Relaxed structures: Y3Sc3In2N8

In Y3Sc3In2N8, a fraction x of the Sc atoms was replaced by Al. Every composition used one cell of 16 atoms with 3 of these sites, and the atoms and the lattice relaxed.

Y3Sc3In2N8 (P2/m), relaxed in mBEEF (VASP):
{"group": "P2/m", "cell": {"a": 5.749, "b": 3.331, "c": 10.986, "beta": 99.08}, "sites": [["In", "1c", 0, 0, 0.5], ["In", "1d", 0.5, 0, 0], ["N", "2m", 0.1226, 0, 0.8767], ["N", "2m", 0.3751, 0, 0.6337], ["N", "2n", 0.114, 0.5, 0.3723], ["N", "2n", 0.3744, 0.5, 0.1219], ["Sc", "1b", 0, 0.5, 0], ["Sc", "2n", 0.25, 0.5, 0.7535], ["Y", "1h", 0.5, 0.5, 0.5], ["Y", "2m", 0.247, 0, 0.2455]]}

Y3Sc2AlIn2N8 (P2/m), unstable to distortion according to a learned potential, relaxed in PBEsol (VASP):
{"group": "P2/m", "cell": {"a": 5.682, "b": 3.302, "c": 10.745, "beta": 99.68}, "sites": [["Al", "1b", 0, 0.5, 0], ["In", "1c", 0, 0, 0.5], ["In", "1d", 0.5, 0, 0], ["N", "2m", 0.1276, 0, 0.8817], ["N", "2m", 0.379, 0, 0.637], ["N", "2n", 0.1085, 0.5, 0.3692], ["N", "2n", 0.3482, 0.5, 0.1123], ["Sc", "2n", 0.2487, 0.5, 0.7572], ["Y", "1h", 0.5, 0.5, 0.5], ["Y", "2m", 0.2418, 0, 0.2397]]}

Y3Sc2AlIn2N8 (P2/m), unstable to distortion according to a learned potential, relaxed in r2SCAN (VASP):
{"group": "P2/m", "cell": {"a": 5.713, "b": 3.319, "c": 10.826, "beta": 99.82}, "sites": [["Al", "1b", 0, 0.5, 0], ["In", "1c", 0, 0, 0.5], ["In", "1d", 0.5, 0, 0], ["N", "2m", 0.128, 0, 0.8822], ["N", "2m", 0.3773, 0, 0.6365], ["N", "2n", 0.1087, 0.5, 0.37], ["N", "2n", 0.3468, 0.5, 0.1114], ["Sc", "2n", 0.2474, 0.5, 0.7565], ["Y", "1h", 0.5, 0.5, 0.5], ["Y", "2m", 0.2417, 0, 0.2392]]}

Y3Sc2AlIn2N8 (P2/m), unstable to distortion according to a learned potential, relaxed in mBEEF (VASP):
{"group": "P2/m", "cell": {"a": 5.714, "b": 3.314, "c": 10.823, "beta": 99.81}, "sites": [["Al", "1b", 0, 0.5, 0], ["In", "1c", 0, 0, 0.5], ["In", "1d", 0.5, 0, 0], ["N", "2m", 0.1265, 0, 0.884], ["N", "2m", 0.3775, 0, 0.6369], ["N", "2n", 0.11, 0.5, 0.3703], ["N", "2n", 0.3512, 0.5, 0.1129], ["Sc", "2n", 0.2502, 0.5, 0.7578], ["Y", "1h", 0.5, 0.5, 0.5], ["Y", "2m", 0.2409, 0, 0.2394]]}

Y3Al3In2N8 (P2/m), unstable to distortion according to a learned potential, relaxed in r2SCAN (VASP):
{"group": "P2/m", "cell": {"a": 5.633, "b": 3.237, "c": 10.842, "beta": 98.28}, "sites": [["Al", "1b", 0, 0.5, 0], ["Al", "2n", 0.2032, 0.5, 0.7399], ["In", "1c", 0, 0, 0.5], ["In", "1d", 0.5, 0, 0], ["N", "2m", 0.153, 0, 0.8544], ["N", "2m", 0.3659, 0, 0.6369], ["N", "2n", 0.1099, 0.5, 0.3702], ["N", "2n", 0.3056, 0.5, 0.095], ["Y", "1h", 0.5, 0.5, 0.5], ["Y", "2m", 0.2528, 0, 0.2362]]}

Y3Al3In2N8 (P2/m), unstable to distortion according to a learned potential, relaxed in mBEEF (VASP):
{"group": "P2/m", "cell": {"a": 5.629, "b": 3.233, "c": 10.844, "beta": 98.4}, "sites": [["Al", "1b", 0, 0.5, 0], ["Al", "2n", 0.2019, 0.5, 0.7389], ["In", "1c", 0, 0, 0.5], ["In", "1d", 0.5, 0, 0], ["N", "2m", 0.1555, 0, 0.8527], ["N", "2m", 0.3667, 0, 0.6363], ["N", "2n", 0.1096, 0.5, 0.37], ["N", "2n", 0.3031, 0.5, 0.0945], ["Y", "1h", 0.5, 0.5, 0.5], ["Y", "2m", 0.252, 0, 0.2358]]}
